Relaxed structures from a DFT study of interstitial C in BN (P63/mmc)

They can include metastable forms and reference structures, such as a clean host or a free molecule. Learned potentials proposed many of the starting structures, and made any amorphous part.

A periodic cell (B48CN48, charge -1, atomic moments summing to 0.7 μB), relaxed in r2SCAN+rVV10:
97
Lattice="3.7508 -6.4965 6.5286 -7.5016 0 6.5286 -5.001 -8.662 0" pbc="T T T"
B -3.783 -9.396 1.638
N -6.267 -7.964 1.613
N -3.774 -7.953 1.628
B -5.022 -7.232 1.612
B -2.528 -7.226 1.603
N -5.016 -5.795 1.587
N -2.522 -5.786 1.607
B -3.77 -5.065 1.592
B -1.276 -5.056 1.611
N -3.756 -3.625 1.584
N -1.268 -3.619 1.649
B -2.514 -2.902 1.612
B -0.021 -2.901 1.636
N -2.52 -1.459 1.623
B -1.272 -0.741 1.635
N -0.025 -1.458 1.667
N -2.522 -11.555 4.837
N -1.273 -9.386 4.848
B -3.77 -12.278 4.851
N -5.023 -11.555 4.852
B -7.526 -10.111 4.887
B -5.023 -10.111 4.861
B -2.521 -10.109 4.853
N -8.773 -9.388 4.916
N -6.274 -9.39 4.873
N -3.774 -9.388 4.852
B -8.776 -7.943 4.896
B -6.277 -7.944 4.885
B -3.779 -7.944 4.865
B -1.275 -7.944 4.861
N -7.523 -7.226 4.896
N -5.028 -7.22 4.87
N -2.528 -7.221 4.856
N -0.027 -7.219 4.882
B -7.534 -5.775 4.892
B -5.036 -5.772 4.902
B -2.529 -5.779 4.864
B -0.025 -5.78 4.868
N -3.777 -5.056 4.892
N -1.276 -5.056 4.854
N 1.229 -5.06 4.862
B -3.778 -3.611 4.927
B -1.274 -3.613 4.856
N -2.524 -2.893 4.874
N -6.277 -5.048 4.953
N -5.016 -2.888 5.034
B -5.023 -1.445 5
B -6.282 -3.597 5.1
N -7.505 -2.879 5.262
N -6.293 -12.317 7.963
B -7.534 -11.566 8.012
N -7.571 -10.116 7.986
N -2.528 -5.79 8.049
B -1.281 -5.087 8.02
B -3.766 -13.747 8.106
N -3.767 -12.313 8.112
B -5.039 -11.643 8.114
B -2.515 -11.559 8.121
N -10.042 -10.117 8.13
N -2.479 -10.133 8.132
B -8.805 -9.391 8.065
B -6.357 -9.369 8.124
B -1.258 -9.406 8.121
N -1.269 -7.954 8.13
N -8.785 -7.947 8.103
N -6.298 -7.932 8.118
N -3.768 -7.916 8.129
B -7.538 -7.213 8.108
B -5.019 -7.228 8.122
B -2.529 -7.229 8.102
B -0.024 -7.24 8.121
N -7.531 -5.775 8.13
N -5.03 -5.78 8.104
N -0.023 -5.797 8.08
B -6.276 -5.061 8.134
B -3.777 -5.067 8.078
N -3.78 -3.622 8.073
B -5.027 -2.899 8.128
N -6.272 -3.62 8.172
C -5.087 -10.154 8.348
B -3.723 -9.372 8.393
N -4.495 -9.813 9.607
B -4.941 -10.061 11.11
N -7.521 -11.551 11.324
N -5.015 -11.561 11.339
B -7.508 -10.1 11.343
N -6.278 -9.376 11.334
N -8.773 -13.719 11.42
N -6.272 -13.716 11.415
B -8.766 -12.273 11.367
B -6.257 -12.263 11.354
B -6.275 -7.953 11.417
B -5.02 -5.789 11.43
B -7.52 -14.439 11.463
N -5.018 -7.227 11.488
B -3.763 -7.956 11.633
N -2.516 -7.214 11.571

A periodic cell (B48CN48, charge -2), relaxed in r2SCAN+rVV10:
97
Lattice="3.7508 -6.4965 6.5286 -7.5016 0 6.5286 -5.001 -8.662 0" pbc="T T T"
B -3.728 -9.396 1.592
N -6.23 -7.951 1.607
N -3.73 -7.951 1.607
B -4.979 -7.229 1.602
B -2.473 -7.231 1.619
N -4.977 -5.787 1.607
N -2.479 -5.785 1.613
B -3.727 -5.061 1.609
B -1.228 -5.06 1.599
N -3.731 -3.62 1.639
N -1.229 -3.617 1.628
B -2.48 -2.897 1.607
B 0.019 -2.899 1.591
N -2.48 -1.451 1.642
N 0.02 -1.454 1.597
B -1.231 -0.734 1.607
N -1.254 -9.387 4.842
B -3.732 -12.291 4.872
N -4.99 -11.565 4.886
N -2.489 -11.564 4.861
B -7.487 -10.123 4.91
B -4.988 -10.121 4.899
B -2.476 -10.111 4.866
N -8.736 -9.404 4.906
N -6.24 -9.4 4.898
N -3.744 -9.394 4.888
B -8.741 -7.959 4.906
B -6.247 -7.956 4.908
B -3.746 -7.952 4.892
B -1.242 -7.953 4.858
N -7.493 -7.238 4.901
N -4.998 -7.231 4.894
N -2.502 -7.227 4.886
N -0.003 -7.228 4.852
B -7.512 -5.783 4.88
B -5.002 -5.784 4.887
B -2.494 -5.788 4.888
B 0.011 -5.808 4.871
N -6.245 -5.067 4.874
N -3.745 -5.065 4.887
N -1.244 -5.066 4.887
N 1.262 -5.069 4.868
B -6.26 -3.613 4.877
B -3.745 -3.622 4.893
B -1.238 -3.627 4.893
N -4.989 -2.9 4.891
N -2.49 -2.904 4.9
B -4.99 -1.458 4.9
B -3.728 -13.721 8.136
N -3.728 -12.282 8.128
B -2.479 -11.56 8.131
N -9.985 -10.117 8.111
N -2.477 -10.119 8.132
B -1.23 -9.397 8.14
N -1.23 -7.951 8.149
B 0.021 -7.23 8.146
N -7.483 -5.78 8.116
N -4.981 -5.78 8.107
N -2.48 -5.783 8.138
N 0.023 -5.785 8.148
B -6.232 -5.063 8.109
B -3.733 -5.061 8.117
N -6.233 -3.618 8.106
N -3.733 -3.62 8.105
B -4.981 -2.897 8.108
N -6.231 -12.282 8.176
B -7.482 -11.546 8.168
B -4.98 -11.544 8.176
N -7.493 -10.122 8.194
N -4.966 -10.12 8.2
B -8.721 -9.401 8.165
B -3.737 -9.399 8.174
N -8.731 -7.95 8.175
N -6.232 -7.937 8.198
N -3.73 -7.947 8.177
B -7.469 -7.231 8.166
B -4.993 -7.232 8.168
B -2.484 -7.229 8.153
B -1.228 -5.058 8.154
B -6.231 -9.393 8.562
C -6.237 -9.402 10.43
B -7.423 -10.083 11.292
B -5.061 -10.081 11.297
B -6.239 -8.033 11.295
B -7.489 -14.453 11.419
N -8.736 -13.731 11.41
N -6.237 -13.741 11.424
B -8.723 -12.28 11.393
B -6.24 -12.289 11.392
N -7.487 -11.58 11.374
N -4.994 -11.58 11.384
N -3.73 -9.389 11.392
B -3.74 -7.955 11.4
N -4.976 -7.228 11.392
N -2.481 -7.232 11.426
B -4.985 -5.807 11.4
N -6.246 -9.397 12.047

A periodic cell (B48CN48, charge -2), relaxed in r2SCAN+rVV10:
97
Lattice="3.7508 -6.4965 6.5286 -7.5016 0 6.5286 -5.001 -8.662 0" pbc="T T T"
B -3.74 -9.374 1.643
B -1.242 -5.037 1.65
N -3.744 -3.595 1.641
N -1.245 -3.596 1.613
B -2.493 -2.873 1.635
B 0.008 -2.876 1.642
N -2.492 -1.43 1.628
N 0.009 -1.43 1.621
B -1.242 -0.705 1.639
N -6.238 -7.929 1.657
N -3.739 -7.93 1.654
B -4.992 -7.205 1.66
B -2.489 -7.207 1.655
N -4.986 -5.763 1.666
N -2.491 -5.764 1.656
B -3.743 -5.041 1.659
C -4.997 -11.513 4.401
B -4.996 -10.049 4.683
N -6.259 -9.357 4.848
N 0.008 -7.271 4.828
B 0.009 -5.82 4.833
N 1.262 -5.125 4.84
B -7.487 -10.128 4.944
B -2.501 -10.143 4.934
N -8.747 -9.397 4.928
N -3.731 -9.369 4.854
N -1.244 -9.415 4.901
B -8.748 -7.955 4.909
B -1.245 -7.974 4.869
B -6.251 -7.933 4.89
B -3.736 -7.946 4.895
N -7.504 -7.219 4.913
N -4.993 -7.219 4.889
N -2.488 -7.24 4.892
B -7.497 -5.782 4.893
B -4.985 -5.779 4.915
B -2.475 -5.794 4.9
N -6.243 -5.063 4.906
N -3.739 -5.065 4.949
N -1.244 -5.119 4.853
B -6.238 -3.624 4.902
N -4.99 -2.901 4.935
B -4.993 -1.459 4.924
B -3.822 -12.296 5.015
B -3.721 -3.614 4.994
B -1.17 -3.63 4.995
N -2.492 -11.571 5.052
N -2.493 -2.897 5.069
N -4.988 -11.896 5.986
B -4.991 -11.555 7.55
N -4.992 -10.07 7.917
B -6.225 -9.374 8.045
B -3.758 -9.375 8.045
B -3.738 -13.68 8.126
N -6.258 -12.262 8.061
N -3.728 -12.26 8.072
B -7.481 -11.545 8.117
B -2.504 -11.546 8.114
N -7.49 -10.09 8.09
N -2.493 -10.091 8.088
B -8.734 -9.376 8.148
B -1.25 -9.371 8.141
N -6.243 -7.921 8.139
N -3.744 -7.922 8.15
B 0.008 -7.194 8.148
N 0.011 -5.758 8.123
B -1.244 -5.021 8.128
N -9.992 -10.093 8.173
N -8.742 -7.928 8.165
N -1.242 -7.925 8.157
B -7.49 -7.204 8.166
B -4.992 -7.202 8.156
B -2.495 -7.202 8.174
N -7.495 -5.759 8.173
N -4.996 -5.758 8.184
N -2.496 -5.762 8.205
B -6.244 -5.036 8.182
B -3.743 -5.038 8.2
N -6.243 -3.595 8.15
N -3.747 -3.597 8.206
B -4.991 -2.877 8.185
B -7.506 -14.452 11.442
N -6.248 -13.734 11.441
B -6.25 -12.29 11.426
N -4.997 -11.568 11.424
B -7.498 -10.135 11.428
B -4.994 -10.13 11.4
N -6.243 -9.418 11.397
N -3.741 -9.408 11.405
B -6.244 -7.976 11.375
B -3.744 -7.966 11.407
N -4.99 -7.26 11.386
N -2.495 -7.238 11.431
B -5.01 -5.808 11.405
N -8.75 -13.741 11.465
B -8.767 -12.287 11.505
N -7.497 -11.575 11.457

A periodic cell (B100CN100, charge +2), relaxed in r2SCAN+rVV10:
201
Lattice="12.5026 0 0 6.2513 10.8276 0 0 0 13.0573" pbc="T T T"
N 6.251 9.325 1.308
B 7.503 10.013 1.327
B 17.5 10.012 1.315
B 6.249 7.886 1.425
N 8.758 9.373 1.408
N 16.244 9.373 1.389
N 4.992 7.198 1.495
N 7.506 7.199 1.508
N 10.003 7.239 1.54
N 15 7.238 1.52
B 8.752 7.928 1.47
B 16.25 7.928 1.457
B 11.247 7.975 1.544
B 13.757 7.975 1.532
N 13.758 9.418 1.548
B 9.994 10.121 1.519
B 15.009 10.124 1.504
N 1.205 0.637 1.561
N 11.293 0.636 1.55
N 3.713 0.742 1.617
N 6.251 0.747 1.626
N 8.788 0.745 1.605
B 4.99 1.46 1.649
B 7.511 1.461 1.645
N 6.25 5.048 1.647
N 3.735 5.051 1.649
B 4.995 5.759 1.593
B 7.504 5.761 1.606
B 9.995 5.805 1.603
B 12.502 5.839 1.631
B 15.008 5.805 1.588
N 12.502 7.268 1.564
N 11.246 9.418 1.559
B 12.502 10.134 1.581
B 2.47 1.453 1.711
B 10.03 1.456 1.703
N 4.982 2.896 1.69
N 7.517 2.897 1.692
B 3.728 3.614 1.722
B 6.249 3.612 1.675
B 8.771 3.615 1.73
N 8.764 5.053 1.667
N 11.252 5.114 1.667
N 13.752 5.113 1.656
N 2.441 2.893 1.854
N 10.06 2.895 1.858
C 12.497 1.027 2.004
B 11.244 3.733 1.991
B 13.762 3.733 1.986
N 12.505 3.23 2.539
B 12.5 1.966 3.163
N 12.502 1.537 4.625
B 1.301 0.709 4.844
B 11.201 0.709 4.846
N 6.251 7.948 4.835
B 6.251 9.38 4.816
N 7.499 10.121 4.813
N 17.506 10.121 4.815
B 3.766 0.715 4.934
B 6.252 0.716 4.924
B 8.737 0.716 4.936
N 5.002 1.441 4.938
N 7.501 1.442 4.938
N 6.252 3.608 4.938
B 6.252 5.053 4.925
N 5.002 5.777 4.917
N 7.501 5.777 4.917
B 5 7.218 4.877
B 7.502 7.218 4.877
B 10.002 7.222 4.936
B 15.004 7.222 4.936
N 8.75 7.944 4.875
N 11.252 7.939 4.919
N 13.754 7.939 4.919
N 16.255 7.944 4.875
B 8.761 9.38 4.866
B 11.256 9.379 4.897
B 13.75 9.38 4.899
B 16.244 9.38 4.866
N 10.002 10.106 4.884
N 12.503 10.103 4.896
N 15.004 10.106 4.886
N 2.5 1.449 4.952
N 10.002 1.449 4.952
B 5.005 2.885 4.959
B 7.498 2.885 4.96
N 3.752 3.61 5.003
N 8.751 3.61 5.003
B 3.755 5.059 4.987
B 8.748 5.059 4.988
N 9.999 5.779 5.01
N 15.007 5.779 5.008
B 12.503 7.222 4.972
B 2.513 2.9 5.068
B 9.99 2.9 5.067
B 11.246 5.077 5.125
B 13.76 5.078 5.125
N 12.503 5.779 5.079
B 12.504 2.977 5.169
N 11.243 3.622 5.202
N 13.763 3.622 5.203
N 1.25 0.723 8.145
N 11.253 0.723 8.144
B 6.252 7.939 8.142
N 6.252 9.384 8.124
N 8.752 9.385 8.141
N 16.254 9.385 8.137
B 7.502 10.104 8.14
B 17.503 10.104 8.138
N 3.751 0.723 8.166
N 6.251 0.723 8.17
N 8.752 0.723 8.163
B 2.503 1.445 8.182
B 5.002 1.445 8.182
B 7.5 1.445 8.181
B 10 1.445 8.181
B 12.503 1.444 8.184
N 2.501 2.888 8.209
N 5.001 2.888 8.193
N 7.502 2.888 8.192
N 10.002 2.888 8.208
N 12.503 2.888 8.209
B 3.753 3.611 8.208
B 6.251 3.611 8.194
B 8.75 3.611 8.209
B 11.25 3.612 8.229
B 13.755 3.612 8.229
N 3.751 5.054 8.198
N 6.252 5.054 8.18
N 8.752 5.054 8.2
N 11.252 5.054 8.231
N 13.753 5.054 8.23
B 5.002 5.775 8.179
B 7.501 5.775 8.179
B 10.001 5.777 8.211
B 12.503 5.777 8.229
B 15.005 5.777 8.209
N 5.001 7.219 8.15
N 7.502 7.219 8.153
N 10.002 7.219 8.182
N 12.503 7.219 8.197
N 15.003 7.219 8.177
B 8.752 7.94 8.159
B 11.252 7.941 8.184
B 13.753 7.941 8.181
B 16.253 7.94 8.157
N 11.252 9.385 8.161
N 13.753 9.385 8.158
B 10.003 10.106 8.159
B 12.502 10.107 8.167
B 15.002 10.106 8.156
B 1.251 0.72 11.406
B 3.753 0.719 11.418
B 6.252 0.72 11.419
B 8.751 0.72 11.408
B 11.252 0.72 11.399
N 2.5 1.44 11.44
N 5.001 1.441 11.438
N 7.502 1.441 11.434
N 10.003 1.441 11.431
N 12.502 1.441 11.426
B 5.003 2.884 11.447
B 7.502 2.885 11.446
B 10.002 2.886 11.449
B 12.503 2.886 11.449
B 3.751 5.049 11.433
B 6.252 5.05 11.428
B 8.752 5.051 11.44
B 13.753 5.051 11.449
N 5.001 5.771 11.417
N 7.502 5.771 11.421
N 10.002 5.772 11.441
N 12.503 5.772 11.446
N 15.004 5.771 11.433
B 5.001 7.213 11.373
B 7.503 7.214 11.38
B 10.004 7.216 11.407
B 12.503 7.216 11.413
B 15.002 7.215 11.395
N 6.252 7.936 11.36
N 8.752 7.937 11.385
N 11.253 7.938 11.407
N 13.753 7.938 11.397
N 16.253 7.937 11.371
B 6.252 9.378 11.358
B 8.755 9.379 11.376
B 11.254 9.381 11.396
B 13.752 9.381 11.387
B 16.251 9.379 11.364
N 7.502 10.103 11.383
N 10.002 10.103 11.398
N 12.503 10.104 11.404
N 15.003 10.104 11.384
N 17.504 10.102 11.375
B 2.502 2.885 11.451
N 3.751 3.605 11.459
N 6.252 3.607 11.453
N 8.752 3.607 11.459
N 11.253 3.606 11.465
N 13.753 3.606 11.466
B 11.253 5.051 11.452

A periodic cell (B100CN100), relaxed in r2SCAN+rVV10:
201
Lattice="12.5026 0 0 6.2513 10.8276 0 0 0 13.0573" pbc="T T T"
C 0.75 0.997 0.207
B 12.4 1.48 1.382
N 1.304 0.689 1.531
N 7.489 2.888 1.639
N 9.984 2.889 1.639
B 6.244 3.611 1.639
B 8.739 3.608 1.631
N 3.741 5.052 1.648
N 6.239 5.053 1.633
N 8.738 5.052 1.635
B 4.991 5.773 1.64
B 7.49 5.77 1.637
N 12.493 7.215 1.648
N 14.991 7.215 1.647
B 13.742 7.937 1.646
N 3.77 0.714 1.726
N 6.248 0.719 1.664
N 8.73 0.718 1.683
N 11.202 0.707 1.715
B 5.016 1.447 1.685
B 7.492 1.445 1.657
B 9.974 1.441 1.685
B 2.572 1.461 1.678
N 2.495 2.882 1.663
N 4.994 2.887 1.661
N 12.483 2.917 1.674
B 3.748 3.614 1.658
B 11.233 3.62 1.663
B 13.73 3.614 1.67
N 11.238 5.059 1.666
N 13.743 5.053 1.673
B 9.989 5.77 1.651
B 12.49 5.773 1.661
B 14.992 5.774 1.653
N 4.989 7.216 1.65
N 7.491 7.215 1.658
N 9.995 7.211 1.662
B 6.238 7.929 1.659
B 8.749 7.916 1.683
B 11.246 7.933 1.658
B 16.239 7.936 1.659
N 6.243 9.382 1.667
N 8.759 9.363 1.722
N 11.249 9.377 1.672
N 13.742 9.38 1.653
N 16.238 9.377 1.688
B 7.512 10.027 1.677
B 10.011 10.093 1.702
B 12.498 10.103 1.66
B 14.989 10.103 1.673
B 17.475 10.109 1.692
B 1.243 0.721 4.9
B 3.747 0.72 4.91
B 6.248 0.72 4.912
B 8.748 0.72 4.903
B 11.248 0.72 4.89
N 2.495 1.441 4.89
N 4.996 1.441 4.91
N 7.497 1.442 4.905
N 9.997 1.442 4.894
N 12.498 1.441 4.889
B 2.495 2.887 4.9
B 4.997 2.886 4.909
B 7.497 2.885 4.904
B 9.998 2.885 4.895
B 12.498 2.885 4.888
N 3.746 3.607 4.902
N 6.246 3.607 4.905
N 8.747 3.607 4.898
N 11.247 3.607 4.89
N 13.749 3.607 4.891
B 3.746 5.051 4.905
B 6.247 5.051 4.906
B 8.747 5.05 4.903
B 11.248 5.05 4.899
B 13.748 5.051 4.9
N 4.996 5.772 4.904
N 7.497 5.773 4.903
N 9.997 5.773 4.902
N 12.498 5.772 4.899
N 14.999 5.772 4.902
B 4.996 7.216 4.906
B 7.497 7.216 4.908
B 9.998 7.216 4.91
B 12.498 7.216 4.907
B 14.999 7.216 4.906
N 6.247 7.938 4.903
N 8.747 7.938 4.909
N 11.248 7.938 4.909
N 13.748 7.938 4.905
N 16.249 7.938 4.904
B 6.245 9.382 4.902
B 8.747 9.381 4.91
B 11.249 9.381 4.914
B 13.749 9.382 4.909
B 16.249 9.382 4.904
N 7.497 10.104 4.891
N 9.998 10.103 4.911
N 12.498 10.103 4.91
N 14.999 10.103 4.904
N 17.499 10.103 4.896
N 1.242 0.716 8.116
N 8.743 0.716 8.125
N 11.243 0.716 8.103
B 7.493 1.438 8.144
B 9.994 1.438 8.113
B 12.495 1.437 8.123
N 2.491 2.881 8.144
N 7.493 2.882 8.143
N 9.993 2.882 8.111
N 12.494 2.883 8.102
B 8.743 3.603 8.133
B 11.244 3.603 8.114
B 13.743 3.603 8.128
N 8.742 5.047 8.143
N 11.243 5.048 8.126
N 13.743 5.048 8.135
B 9.993 5.769 8.144
B 12.493 5.769 8.139
B 14.993 5.769 8.149
B 16.244 7.935 8.149
N 6.242 9.379 8.144
N 16.244 9.378 8.135
B 7.492 10.103 8.149
B 14.994 10.1 8.139
B 17.495 10.101 8.129
N 3.741 0.716 8.165
N 6.242 0.716 8.159
B 2.489 1.437 8.15
B 4.991 1.437 8.165
N 4.992 2.882 8.16
B 3.74 3.602 8.157
B 6.242 3.603 8.155
N 3.741 5.047 8.153
N 6.242 5.047 8.155
B 4.991 5.769 8.157
B 7.492 5.769 8.155
N 4.992 7.213 8.153
N 7.492 7.213 8.159
N 9.992 7.213 8.159
N 12.493 7.213 8.152
N 14.994 7.213 8.15
B 6.242 7.936 8.156
B 8.742 7.936 8.165
B 11.243 7.935 8.162
B 13.743 7.935 8.154
N 8.742 9.379 8.165
N 11.243 9.379 8.168
N 13.743 9.378 8.151
B 9.992 10.101 8.17
B 12.493 10.1 8.162
N 12.495 1.453 11.06
B 11.263 0.737 11.19
N 10 1.447 11.242
B 12.499 2.878 11.187
N 11.252 3.616 11.239
B 8.759 0.724 11.343
B 10.006 2.89 11.271
N 13.754 3.605 11.344
B 11.257 5.053 11.34
N 17.51 10.115 11.348
B 6.258 0.723 11.429
N 5.009 1.445 11.439
N 7.508 1.445 11.397
B 2.51 2.887 11.396
B 5.008 2.889 11.418
B 7.509 2.888 11.391
N 3.761 3.615 11.4
N 6.259 3.611 11.418
N 8.756 3.611 11.359
B 13.757 5.046 11.381
B 3.758 5.055 11.406
B 6.258 5.054 11.415
B 8.758 5.054 11.391
N 5.008 5.776 11.417
N 7.508 5.775 11.421
N 10.007 5.776 11.395
N 12.508 5.774 11.381
N 15.008 5.774 11.417
B 5.007 7.219 11.409
B 7.507 7.219 11.425
B 10.008 7.22 11.432
B 12.509 7.218 11.421
B 15.01 7.218 11.422
N 6.255 7.938 11.408
N 8.758 7.941 11.449
N 11.259 7.941 11.449
N 13.759 7.94 11.432
N 16.26 7.942 11.419
B 6.258 9.385 11.409
B 13.76 9.385 11.422
B 16.264 9.39 11.384
N 12.509 10.106 11.448
N 15.009 10.107 11.384
B 3.75 0.73 11.483
N 2.519 1.46 11.484
B 8.749 9.389 11.496
B 11.255 9.387 11.476
N 7.499 10.092 11.505
N 10.008 10.108 11.528
B 1.196 0.765 11.703

A periodic cell (B100CN100, charge -2), relaxed in r2SCAN+rVV10:
201
Lattice="12.5026 0 0 6.2513 10.8276 0 0 0 13.0573" pbc="T T T"
N 1.251 0.728 1.59
N 3.751 0.727 1.625
N 6.252 0.727 1.643
N 8.752 0.727 1.641
N 11.253 0.727 1.621
B 2.499 1.447 1.619
B 4.999 1.448 1.641
B 7.502 1.448 1.645
B 10.005 1.447 1.638
B 12.504 1.447 1.616
N 2.501 2.893 1.619
N 5.001 2.893 1.632
N 7.502 2.893 1.633
N 10.003 2.893 1.63
N 12.503 2.893 1.617
B 3.75 3.615 1.633
B 6.251 3.615 1.637
B 8.753 3.615 1.635
B 11.254 3.614 1.631
B 13.753 3.614 1.626
N 3.75 5.058 1.631
N 6.251 5.058 1.627
N 8.753 5.058 1.626
N 11.254 5.058 1.629
N 13.753 5.058 1.629
B 5.001 5.782 1.635
B 7.502 5.783 1.633
B 10.003 5.782 1.635
B 12.503 5.78 1.639
B 15.003 5.78 1.639
N 5 7.223 1.625
N 7.502 7.223 1.619
N 10.004 7.223 1.626
N 12.504 7.223 1.64
N 15.003 7.223 1.64
B 6.252 7.948 1.629
B 8.752 7.948 1.631
B 11.252 7.946 1.644
B 16.255 7.945 1.643
N 6.25 9.388 1.589
N 8.754 9.388 1.591
N 11.253 9.389 1.64
N 13.753 9.389 1.649
N 16.254 9.389 1.637
B 7.502 10.107 1.619
B 9.999 10.108 1.631
B 17.508 10.108 1.627
B 13.753 7.945 1.65
B 12.502 10.11 1.653
B 15.005 10.11 1.651
C 7.499 10.132 4.386
B 1.249 0.769 4.679
N 2.512 1.457 4.846
N 12.488 1.457 4.847
N 7.5 5.715 4.831
B 7.5 7.167 4.819
N 6.247 7.863 4.828
N 8.754 7.864 4.823
B 3.742 0.686 4.94
B 6.247 0.693 4.937
B 8.754 0.692 4.939
B 11.259 0.685 4.944
N 5 1.417 4.924
N 7.5 1.412 4.921
N 10 1.416 4.926
B 2.506 2.879 4.895
B 4.998 2.855 4.908
B 7.501 2.852 4.899
B 10.002 2.854 4.907
B 12.494 2.879 4.894
N 3.756 3.593 4.913
N 6.25 3.569 4.887
N 8.751 3.569 4.885
N 11.244 3.593 4.909
N 13.751 3.601 4.885
B 3.753 5.032 4.905
B 6.249 5.013 4.866
B 8.751 5.013 4.864
B 11.247 5.032 4.901
B 13.751 5.039 4.904
N 5 5.735 4.877
N 10 5.735 4.873
N 12.499 5.757 4.905
N 15.003 5.756 4.909
B 5.016 7.187 4.885
B 9.984 7.187 4.879
B 12.492 7.205 4.929
B 15.01 7.204 4.932
N 11.246 7.916 4.938
N 13.751 7.919 4.937
N 16.256 7.914 4.943
B 13.752 9.363 4.944
N 12.5 10.081 4.947
B 6.322 9.353 4.995
B 8.678 9.354 4.995
B 11.23 9.368 4.988
B 16.274 9.367 4.993
N 15.003 10.08 4.95
N 10.003 10.085 5.051
N 17.501 10.084 5.056
N 7.505 9.748 5.973
B 7.502 10.091 7.539
N 1.251 0.746 7.913
B 2.483 1.442 8.038
B 12.521 1.442 8.037
N 3.75 0.73 8.09
N 11.255 0.73 8.09
B 4.992 1.446 8.137
B 10.012 1.445 8.137
N 2.5 2.897 8.14
N 12.504 2.898 8.138
B 13.753 3.615 8.143
B 7.502 5.794 8.138
N 7.502 7.228 8.114
B 6.249 7.968 8.119
B 8.755 7.968 8.116
N 6.239 9.387 8.063
N 8.765 9.387 8.063
B 9.988 10.102 8.109
B 17.519 10.101 8.111
N 6.251 0.728 8.176
N 8.753 0.728 8.176
B 7.502 1.448 8.166
N 5.001 2.895 8.155
N 7.503 2.894 8.157
N 10.004 2.895 8.153
B 3.747 3.614 8.156
B 6.25 3.618 8.154
B 8.754 3.618 8.152
B 11.257 3.615 8.154
N 3.75 5.06 8.182
N 6.252 5.061 8.16
N 8.753 5.061 8.157
N 11.254 5.06 8.179
N 13.754 5.062 8.176
B 5.001 5.786 8.177
B 10.004 5.786 8.172
B 12.504 5.782 8.18
B 15.003 5.782 8.182
N 4.998 7.223 8.2
N 10.006 7.223 8.194
N 12.505 7.224 8.2
N 15.002 7.224 8.204
B 11.252 7.948 8.194
B 13.753 7.946 8.198
B 16.255 7.948 8.199
N 11.257 9.389 8.205
N 13.753 9.389 8.206
N 16.25 9.389 8.209
B 12.5 10.109 8.191
B 15.007 10.109 8.193
B 1.248 0.704 11.383
B 3.747 0.706 11.399
B 6.248 0.707 11.422
B 8.75 0.707 11.422
B 11.251 0.706 11.399
N 2.498 1.429 11.395
N 4.999 1.429 11.416
N 7.499 1.429 11.428
N 9.999 1.429 11.416
N 12.5 1.429 11.394
B 2.498 2.871 11.402
B 4.999 2.872 11.415
B 7.499 2.872 11.421
B 10 2.872 11.414
B 12.5 2.871 11.401
N 3.749 3.594 11.418
N 6.249 3.594 11.423
N 8.749 3.594 11.422
N 11.249 3.594 11.416
N 13.75 3.594 11.412
B 3.749 5.038 11.422
B 6.25 5.038 11.419
B 8.749 5.038 11.418
B 11.249 5.038 11.42
B 13.751 5.037 11.422
N 4.999 5.76 11.425
N 7.499 5.76 11.418
N 9.999 5.759 11.423
N 12.5 5.759 11.429
N 15.001 5.76 11.431
B 5.001 7.205 11.416
B 7.499 7.205 11.405
B 9.998 7.205 11.414
B 12.499 7.204 11.43
B 15.002 7.204 11.431
N 6.249 7.925 11.408
N 8.749 7.925 11.407
N 11.25 7.925 11.428
N 13.75 7.925 11.439
N 16.251 7.925 11.429
B 6.251 9.37 11.39
B 8.747 9.37 11.389
B 11.248 9.37 11.417
B 13.75 9.369 11.432
B 16.253 9.37 11.418
N 7.499 10.091 11.395
N 10 10.091 11.407
N 12.5 10.091 11.432
N 15.001 10.091 11.431
N 17.501 10.091 11.407
